Crystal record: Zr4I8BrCl3 (Cm)

This crystal was built from ZrI2Cl (Amm2) by replacing 25% of the Cl by Br in an ordered pattern.

How was it computed?
VASP relaxed the cell in HSE06+D3, with PBE PAW potentials (Cl, Br, Zr_sv, I_GW), a 450 eV cutoff, Gaussian smearing of 0.1 eV, 25% exact exchange screened at 0.2 1/Å, and energies, forces and stresses corrected to twice the k-points along each axis by r2SCAN's change. A copy was also relaxed with r2SCAN+D3(BJ) (VASP).

Computing times, on virtual CPUs of a shared Intel Xeon server
Method | k-points | One run
HSE06+D3 (VASP) | 2×2×2 | 7.6 min on 16 CPUs
r2SCAN+D3(BJ) (VASP) | 5×5×5 | 5.6 min on 16 CPUs
One run is the wall time to compute the 16-atom cell from scratch, at fixed geometry with those k-points, plus any analysis of its bands, orbitals and charges, which differs between methods. Semilocal runs correct the energies, forces and stresses of HSE06+D3 (VASP) for a coarse k-mesh, and a single run's time leaves them out.

Spin-orbit coupling is left out of the properties listed below, though the crystal holds I. The formation energy's elemental references include the Br2 molecule and the I2 molecule. HSE06+D3 (VASP): In tests on layered crystals, this functional mostly had a layer's own lattice within 1%, but put the layers 2 to 3% too far apart. The HSE06+D3 k-mesh is coarse, which can put its gap about 0.1 eV off.

Where are the atoms?
The crystal is monoclinic (Cm). Its primitive cell in fractional coordinates:
a, b, c = 7.529, 9.781, 9.781 Å; α, β, γ = 82.77°, 67.4°, 67.4°
Br 0.6943 0.9016 0.4016
Cl 0.7222 0.3857 0.8857
Cl 0.993 0.6137 0.1137
Cl 0.0037 0.1084 0.6084
Zr 0.9973 0.8664 0.1363
Zr 0.0031 0.3622 0.6339
Zr 0.9973 0.6363 0.3664
Zr 0.0031 0.1339 0.8622
I 0.6876 0.9997 0.9964
I 0.6876 0.4964 0.4997
I 0.3218 0.751 0.251
I 0.3292 0.2473 0.7473
I 0.9809 0.6619 0.6664
I 0.9809 0.1664 0.1619
I 0.3083 0.3365 0.3324
I 0.3083 0.8324 0.8365

What does the calculation predict?
Band gap (eV): HSE06+D3 gives 1.03, r2SCAN+D3(BJ) gives 0.28
Formation energy (eV/atom): r2SCAN+D3(BJ) gives −1.591
Volume per atom (Å³): HSE06+D3 gives 38.36, r2SCAN+D3(BJ) gives 36.24

In HSE06+D3 the conduction edge is mainly Zr d. Rev-vdW-DF2 in the program VASP disagrees on the band gap, giving 0.00 eV.